Relaxed structures: AuSn

A uniaxial stress strained AuSn along [0001]. Positive strain is tensile. The atoms and the rest of the lattice relaxed, so that the only stress is the imposed one.

AuSn (P63/mmc), relaxed in BLYP (VASP):
{"group": "P6_3/mmc", "cell": {"a": 4.538, "c": 5.87}, "sites": [["Au", "2a", 0, 0, 0], ["Sn", "2c", "1/3", "2/3", 0.25]]}

AuSn (P63/mmc), relaxed in MS2 (GPAW):
{"group": "P6_3/mmc", "cell": {"a": 4.315, "c": 5.54}, "sites": [["Au", "2a", 0, 0, 0], ["Sn", "2c", "1/3", "2/3", 0.25]]}

AuSn (P63/mmc), relaxed in HSE12 (our DFT code):
{"group": "P6_3/mmc", "cell": {"a": 4.343, "c": 5.602}, "sites": [["Au", "2a", 0, 0, 0], ["Sn", "2c", "1/3", "2/3", 0.25]]}

AuSn (P63/mmc), relaxed in rev-vdW-DF2 (CP2K):
{"group": "P6_3/mmc", "cell": {"a": 4.448, "c": 5.627}, "sites": [["Au", "2a", 0, 0, 0], ["Sn", "2c", "1/3", "2/3", 0.25]]}

AuSn (P63/mmc), -1% uniaxial strain along [0001], relaxed in r2SCAN (our DFT code):
{"group": "P6_3/mmc", "cell": {"a": 4.371, "c": 5.525}, "sites": [["Au", "2a", 0, 0, 0], ["Sn", "2c", "1/3", "2/3", 0.25]]}

AuSn (P63/mmc), -1% uniaxial strain along [0001], relaxed in PBEsol (our DFT code):
{"group": "P6_3/mmc", "cell": {"a": 4.349, "c": 5.479}, "sites": [["Au", "2a", 0, 0, 0], ["Sn", "2c", "1/3", "2/3", 0.25]]}

AuSn (P63/mmc), -1% uniaxial strain along [0001], relaxed in GAM (VASP):
{"group": "P6_3/mmc", "cell": {"a": 4.546, "c": 5.769}, "sites": [["Au", "2a", 0, 0, 0], ["Sn", "2c", "1/3", "2/3", 0.25]]}

AuSn (P63/mmc), -1% uniaxial strain along [0001], relaxed in MS2 (GPAW):
{"group": "P6_3/mmc", "cell": {"a": 4.328, "c": 5.486}, "sites": [["Au", "2a", 0, 0, 0], ["Sn", "2c", "1/3", "2/3", 0.25]]}

AuSn (P63/mmc), -1% uniaxial strain along [0001], relaxed in HSE06 (our DFT code):
{"group": "P6_3/mmc", "cell": {"a": 4.362, "c": 5.556}, "sites": [["Au", "2a", 0, 0, 0], ["Sn", "2c", "1/3", "2/3", 0.25]]}

AuSn (P63/mmc), -1% uniaxial strain along [0001], relaxed in HSE12 (our DFT code):
{"group": "P6_3/mmc", "cell": {"a": 4.353, "c": 5.546}, "sites": [["Au", "2a", 0, 0, 0], ["Sn", "2c", "1/3", "2/3", 0.25]]}

AuSn (P63/mmc), -1% uniaxial strain along [0001], relaxed in rev-vdW-DF2 (CP2K):
{"group": "P6_3/mmc", "cell": {"a": 4.462, "c": 5.571}, "sites": [["Au", "2a", 0, 0, 0], ["Sn", "2c", "1/3", "2/3", 0.25]]}

AuSn (P63/mmc), -0.5% uniaxial strain along [0001], relaxed in r2SCAN (our DFT code):
{"group": "P6_3/mmc", "cell": {"a": 4.365, "c": 5.553}, "sites": [["Au", "2a", 0, 0, 0], ["Sn", "2c", "1/3", "2/3", 0.25]]}

AuSn (P63/mmc), -0.5% uniaxial strain along [0001], relaxed in PBEsol (our DFT code):
{"group": "P6_3/mmc", "cell": {"a": 4.342, "c": 5.507}, "sites": [["Au", "2a", 0, 0, 0], ["Sn", "2c", "1/3", "2/3", 0.25]]}

AuSn (P63/mmc), -0.5% uniaxial strain along [0001], relaxed in GAM (VASP):
{"group": "P6_3/mmc", "cell": {"a": 4.54, "c": 5.798}, "sites": [["Au", "2a", 0, 0, 0], ["Sn", "2c", "1/3", "2/3", 0.25]]}

AuSn (P63/mmc), -0.5% uniaxial strain along [0001], relaxed in MS2 (GPAW):
{"group": "P6_3/mmc", "cell": {"a": 4.321, "c": 5.513}, "sites": [["Au", "2a", 0, 0, 0], ["Sn", "2c", "1/3", "2/3", 0.25]]}

AuSn (P63/mmc), -0.5% uniaxial strain along [0001], relaxed in HSE06 (our DFT code):
{"group": "P6_3/mmc", "cell": {"a": 4.356, "c": 5.584}, "sites": [["Au", "2a", 0, 0, 0], ["Sn", "2c", "1/3", "2/3", 0.25]]}

AuSn (P63/mmc), -0.5% uniaxial strain along [0001], relaxed in HSE12 (our DFT code):
{"group": "P6_3/mmc", "cell": {"a": 4.348, "c": 5.574}, "sites": [["Au", "2a", 0, 0, 0], ["Sn", "2c", "1/3", "2/3", 0.25]]}

AuSn (P63/mmc), -0.5% uniaxial strain along [0001], relaxed in rev-vdW-DF2 (CP2K):
{"group": "P6_3/mmc", "cell": {"a": 4.455, "c": 5.599}, "sites": [["Au", "2a", 0, 0, 0], ["Sn", "2c", "1/3", "2/3", 0.25]]}

AuSn (P63/mmc), +0.5% uniaxial strain along [0001], relaxed in r2SCAN (our DFT code):
{"group": "P6_3/mmc", "cell": {"a": 4.352, "c": 5.609}, "sites": [["Au", "2a", 0, 0, 0], ["Sn", "2c", "1/3", "2/3", 0.25]]}

AuSn (P63/mmc), +0.5% uniaxial strain along [0001], relaxed in PBEsol (our DFT code):
{"group": "P6_3/mmc", "cell": {"a": 4.33, "c": 5.562}, "sites": [["Au", "2a", 0, 0, 0], ["Sn", "2c", "1/3", "2/3", 0.25]]}

AuSn (P63/mmc), +0.5% uniaxial strain along [0001], relaxed in GAM (VASP):
{"group": "P6_3/mmc", "cell": {"a": 4.528, "c": 5.856}, "sites": [["Au", "2a", 0, 0, 0], ["Sn", "2c", "1/3", "2/3", 0.25]]}

AuSn (P63/mmc), +0.5% uniaxial strain along [0001], relaxed in MS2 (GPAW):
{"group": "P6_3/mmc", "cell": {"a": 4.309, "c": 5.569}, "sites": [["Au", "2a", 0, 0, 0], ["Sn", "2c", "1/3", "2/3", 0.25]]}

AuSn (P63/mmc), +0.5% uniaxial strain along [0001], relaxed in HSE06 (our DFT code):
{"group": "P6_3/mmc", "cell": {"a": 4.345, "c": 5.64}, "sites": [["Au", "2a", 0, 0, 0], ["Sn", "2c", "1/3", "2/3", 0.25]]}

AuSn (P63/mmc), +0.5% uniaxial strain along [0001], relaxed in HSE12 (our DFT code):
{"group": "P6_3/mmc", "cell": {"a": 4.338, "c": 5.63}, "sites": [["Au", "2a", 0, 0, 0], ["Sn", "2c", "1/3", "2/3", 0.25]]}

AuSn (P63/mmc), +0.5% uniaxial strain along [0001], relaxed in rev-vdW-DF2 (CP2K):
{"group": "P6_3/mmc", "cell": {"a": 4.441, "c": 5.655}, "sites": [["Au", "2a", 0, 0, 0], ["Sn", "2c", "1/3", "2/3", 0.25]]}

AuSn (P63/mmc), +1% uniaxial strain along [0001], relaxed in r2SCAN (our DFT code):
{"group": "P6_3/mmc", "cell": {"a": 4.346, "c": 5.637}, "sites": [["Au", "2a", 0, 0, 0], ["Sn", "2c", "1/3", "2/3", 0.25]]}

AuSn (P63/mmc), +1% uniaxial strain along [0001], relaxed in PBEsol (our DFT code):
{"group": "P6_3/mmc", "cell": {"a": 4.323, "c": 5.59}, "sites": [["Au", "2a", 0, 0, 0], ["Sn", "2c", "1/3", "2/3", 0.25]]}

AuSn (P63/mmc), +1% uniaxial strain along [0001], relaxed in GAM (VASP):
{"group": "P6_3/mmc", "cell": {"a": 4.522, "c": 5.885}, "sites": [["Au", "2a", 0, 0, 0], ["Sn", "2c", "1/3", "2/3", 0.25]]}

AuSn (P63/mmc), +1% uniaxial strain along [0001], relaxed in BLYP (VASP):
{"group": "P6_3/mmc", "cell": {"a": 4.523, "c": 5.927}, "sites": [["Au", "2a", 0, 0, 0], ["Sn", "2c", "1/3", "2/3", 0.25]]}

AuSn (P63/mmc), +1% uniaxial strain along [0001], relaxed in MS2 (GPAW):
{"group": "P6_3/mmc", "cell": {"a": 4.302, "c": 5.596}, "sites": [["Au", "2a", 0, 0, 0], ["Sn", "2c", "1/3", "2/3", 0.25]]}

AuSn (P63/mmc), +1% uniaxial strain along [0001], relaxed in HSE06 (our DFT code):
{"group": "P6_3/mmc", "cell": {"a": 4.339, "c": 5.669}, "sites": [["Au", "2a", 0, 0, 0], ["Sn", "2c", "1/3", "2/3", 0.25]]}

AuSn (P63/mmc), +1% uniaxial strain along [0001], relaxed in HSE12 (our DFT code):
{"group": "P6_3/mmc", "cell": {"a": 4.333, "c": 5.658}, "sites": [["Au", "2a", 0, 0, 0], ["Sn", "2c", "1/3", "2/3", 0.25]]}

AuSn (P63/mmc), +1% uniaxial strain along [0001], relaxed in rev-vdW-DF2 (CP2K):
{"group": "P6_3/mmc", "cell": {"a": 4.434, "c": 5.684}, "sites": [["Au", "2a", 0, 0, 0], ["Sn", "2c", "1/3", "2/3", 0.25]]}

AuSn (P63/mmc), +1% uniaxial strain along [0001], other dimensions held, relaxed in r2SCAN (our DFT code):
{"group": "P6_3/mmc", "cell": {"a": 4.359, "c": 5.637}, "sites": [["Au", "2a", 0, 0, 0], ["Sn", "2c", "1/3", "2/3", 0.25]]}

AuSn (P63/mmc), +1% uniaxial strain along [0001], other dimensions held, relaxed in PBEsol (our DFT code):
{"group": "P6_3/mmc", "cell": {"a": 4.336, "c": 5.59}, "sites": [["Au", "2a", 0, 0, 0], ["Sn", "2c", "1/3", "2/3", 0.25]]}

AuSn (P63/mmc), +1% uniaxial strain along [0001], other dimensions held, relaxed in GAM (VASP):
{"group": "P6_3/mmc", "cell": {"a": 4.534, "c": 5.885}, "sites": [["Au", "2a", 0, 0, 0], ["Sn", "2c", "1/3", "2/3", 0.25]]}

AuSn (P63/mmc), +1% uniaxial strain along [0001], other dimensions held, relaxed in MS2 (GPAW):
{"group": "P6_3/mmc", "cell": {"a": 4.315, "c": 5.596}, "sites": [["Au", "2a", 0, 0, 0], ["Sn", "2c", "1/3", "2/3", 0.25]]}

AuSn (P63/mmc), +1% uniaxial strain along [0001], other dimensions held, relaxed in HSE06 (our DFT code):
{"group": "P6_3/mmc", "cell": {"a": 4.35, "c": 5.669}, "sites": [["Au", "2a", 0, 0, 0], ["Sn", "2c", "1/3", "2/3", 0.25]]}

AuSn (P63/mmc), +1% uniaxial strain along [0001], other dimensions held, relaxed in HSE12 (our DFT code):
{"group": "P6_3/mmc", "cell": {"a": 4.343, "c": 5.658}, "sites": [["Au", "2a", 0, 0, 0], ["Sn", "2c", "1/3", "2/3", 0.25]]}

AuSn (P63/mmc), +1% uniaxial strain along [0001], other dimensions held, relaxed in rev-vdW-DF2 (CP2K):
{"group": "P6_3/mmc", "cell": {"a": 4.448, "c": 5.684}, "sites": [["Au", "2a", 0, 0, 0], ["Sn", "2c", "1/3", "2/3", 0.25]]}
